Relaxed structures: Ge3Si5

One point defect at a time was put into Ge3Si5: Ge vacancy (site 2 of 3); O interstitial. The perfect cell has 32 atoms. Its lattice was held, and the atoms relaxed.

A neutral Ge vacancy (site 2 of 3) in Ge3Si5 (R3m), 32-atom cell, relaxed in PBE (VASP):
{"group": "R3m", "cell": {"a": 7.873, "c": 38.523}, "sites": [["Ge", "3a", 0, 0, 0.6881], ["Ge", "3a", 0, 0, 0.8824], ["Ge", "9b", 0.0006, 0.5003, 0.6874], ["Ge", "9b", 0.1675, 0.335, 0.27], ["Ge", "9b", 0.1677, 0.3355, 0.2057], ["Si", "3a", 0, 0, 0.1241], ["Si", "3a", 0, 0, 0.1856], ["Si", "3a", 0, 0, 0.3769], ["Si", "3a", 0, 0, 0.4395], ["Si", "3a", 0, 0, 0.6252], ["Si", "9b", 0.0002, 0.5001, 0.4377], ["Si", "9b", 0.001, 0.5005, 0.624], ["Si", "9b", 0.1667, 0.3335, 0.7094], ["Si", "9b", 0.1685, 0.3369, 0.4585], ["Si", "9b", 0.172, 0.3439, 0.5206]]}

A neutral O interstitial in Ge3Si5 (R3m), 32-atom cell, relaxed in PBE (VASP):
33
Lattice="-3.9365 6.8181 0 -7.8729 0 0 0 4.5454 12.8411" pbc="T T T"
Si -5.847 1.148 0.719
Si -1.876 1.133 0.701
Si -3.823 4.519 0.669
Si -7.818 4.573 0.762
Ge -5.77 5.657 1.44
Ge -3.851 2.248 1.511
Ge -7.806 2.291 1.538
Ge -9.802 5.71 1.569
Ge -5.556 5.393 3.875
Ge -3.719 2.111 3.995
Ge -7.806 2.37 4.023
Ge -10.091 5.764 4.05
O -7.306 5.509 4.362
Si -5.67 3.208 4.823
Si -1.922 3.482 4.832
Si -8.143 6.8 4.922
Si -4.097 6.95 4.892
Ge -5.848 3.433 7.234
Ge -1.931 3.445 7.252
Ge -7.893 6.878 7.306
Ge -3.948 6.856 7.303
Si -7.826 4.579 8.044
Si -3.898 4.57 8.08
Si -9.844 8.001 8.107
Si -5.911 8.002 8.099
Si -7.808 4.551 10.411
Si -3.888 4.569 10.444
Si -9.796 7.97 10.448
Si -5.88 7.985 10.459
Si -5.858 5.704 11.195
Si -1.901 5.689 11.18
Si -7.844 9.123 11.232
Si -3.88 9.095 11.171
